Relaxed structures: Sr2CuO2F2

In Sr2CuO2F2, a fraction x of the Sr atoms was replaced by Pb. Every composition used one cell of 14 atoms with 4 of these sites, and the atoms and the lattice relaxed.

Sr2CuO2F2 (Fmmm), relaxed in r2SCAN:
{"group": "Fmmm", "cell": {"a": 5.588, "b": 5.595, "c": 12.823}, "sites": [["Cu", "4a", 0, 0, 0], ["F", "8f", 0.25, 0.25, 0.25], ["O", "8e", 0.25, 0.25, 0], ["Sr", "8i", 0, 0, 0.3657]]}

Sr2CuO2F2 (Fmmm), relaxed in PBEsol:
{"group": "Fmmm", "cell": {"a": 5.557, "b": 5.563, "c": 12.752}, "sites": [["Cu", "4a", 0, 0, 0], ["F", "8f", 0.25, 0.25, 0.25], ["O", "8e", 0.25, 0.25, 0], ["Sr", "8i", 0, 0, 0.3655]]}

Sr3PbCu2O4F4 (Amm2), relaxed in PBEsol:
{"group": "Amm2", "cell": {"a": 5.57, "b": 5.576, "c": 12.923}, "sites": [["Cu", "2a", 0, 0, 0.9995], ["Cu", "2b", 0.5, 0, 0.4997], ["F", "8f", 0.2443, 0.2449, 0.7537], ["O", "8f", 0.25, 0.2498, 0.4994], ["Pb", "2b", 0.5, 0, 0.1254], ["Sr", "2a", 0, 0, 0.3636], ["Sr", "2a", 0, 0, 0.6372], ["Sr", "2b", 0.5, 0, 0.8624]]}

SrPbCuO2F2 (Cmcm), relaxed in PBEsol:
{"group": "Cmcm", "cell": {"a": 5.588, "b": 13.045, "c": 5.576}, "sites": [["Cu", "4c", 0, 0.2501, 0.75], ["F", "8e", 0.2418, 0.5, 0], ["O", "8d", 0.25, 0.25, 0], ["Pb", "4c", 0, 0.1204, 0.25], ["Sr", "4c", 0, 0.3875, 0.25]]}

SrPb3Cu2O4F4 (Amm2), relaxed in PBEsol:
{"group": "Amm2", "cell": {"a": 5.585, "b": 5.592, "c": 13.184}, "sites": [["Cu", "2a", 0, 0, 0.9999], ["Cu", "2b", 0.5, 0, 0.4999], ["F", "8f", 0.2481, 0.2462, 0.253], ["O", "8f", 0.247, 0.2471, 0.4991], ["Pb", "2a", 0, 0, 0.6291], ["Pb", "2b", 0.5, 0, 0.1326], ["Pb", "2b", 0.5, 0, 0.8674], ["Sr", "2a", 0, 0, 0.3624]]}

Pb2CuO2F2 (Fmmm), relaxed in r2SCAN:
{"group": "Fmmm", "cell": {"a": 5.616, "b": 5.623, "c": 13.376}, "sites": [["Cu", "4a", 0, 0, 0], ["F", "8f", 0.25, 0.25, 0.25], ["O", "8e", 0.25, 0.25, 0], ["Pb", "8i", 0, 0, 0.3676]]}

Pb2CuO2F2 (Fmmm), relaxed in PBEsol:
{"group": "Fmmm", "cell": {"a": 5.595, "b": 5.603, "c": 13.282}, "sites": [["Cu", "4a", 0, 0, 0], ["F", "8f", 0.25, 0.25, 0.25], ["O", "8e", 0.25, 0.25, 0], ["Pb", "8i", 0, 0, 0.3678]]}
